Pb2Cd6Se4TeS3 (Fmm2)

Pb2Cd6Se4TeS3 was derived from PbCd3Se2Te2 (Pmm2; itself made from Cd2SeTe by substitution) by replacing 75% of the Te by S in an ordered pattern.

The geometry is from HSE06 (VASP, 450 eV cutoff) under symmetry constraints. Values from r2SCAN (VASP) and the machine-learned potential PET-OMat-S follow a separate relaxation.

Computing times, on virtual CPUs of a shared AMD EPYC server
Method | k-points | One run
HSE06 (VASP) | 2×2×2 | not given
r2SCAN (VASP) | 4×4×4 | not given
TASK (GPAW) | 4×4×4 | 38 min on 8 CPUs
HLE17 (VASP) | 4×4×4 | not given
PET-OMat-S | n/a | under 1 s on 1 CPU
One run is the wall time to compute the 16-atom cell from scratch, at fixed geometry with those k-points, plus any analysis of its bands, orbitals and charges, which differs between methods. Semilocal runs correct the energies, forces and stresses of HSE06 (VASP) for a coarse k-mesh, and a single run's time leaves them out.

A machine-learned potential finds that this structure, once disturbed, distorts and gains at least 17 meV per atom. Spin-orbit coupling is left out of the properties listed below, though the crystal holds Pb and Te. The formation energy's elemental references include the S8 molecule. The HSE06 k-mesh is coarse, which can put its gap about 0.1 eV off.

The crystal is orthorhombic (Fmm2). Its primitive cell in fractional coordinates:
a, b, c = 6.231, 6.231, 13.468 Å; α, β, γ = 103.56°, 103.56°, 89.21°
Se 0.9998 0.4998 0.9996
Se 0.4998 0.9998 0.9996
Se 0.2594 0.7594 0.5187
Se 0.7594 0.2594 0.5187
Cd 0.3035 0.813 0.1165
Cd 0.813 0.3035 0.1165
Cd 0.2057 0.2057 0.8799
Cd 0.6742 0.6742 0.8799
Cd 0.5516 0.0854 0.637
Cd 0.0854 0.5516 0.637
S 0.1142 0.1142 0.2284
S 0.6104 0.6104 0.2208
S 0.38 0.38 0.76
Te 0.8796 0.8796 0.7591
Pb 0.9276 0.9276 0.3642
Pb 0.4366 0.4366 0.3642

Method | Band gap (eV) | Formation energy (eV/atom) | Volume per atom (Å³) | Harmonic-mean electron mass (m_e)
HSE06 | 1.70 | −0.605 | 30.86 | n/a
r2SCAN | 1.32 | −0.632 | 30.75 | 0.249
PET-OMat-S | n/a | −0.525 | 31.67 | n/a

TASK in the program GPAW disagrees on the band gap, giving 2.22 eV.

At 0 K, PET-OMat-S finds a vibration that is very soft or unstable.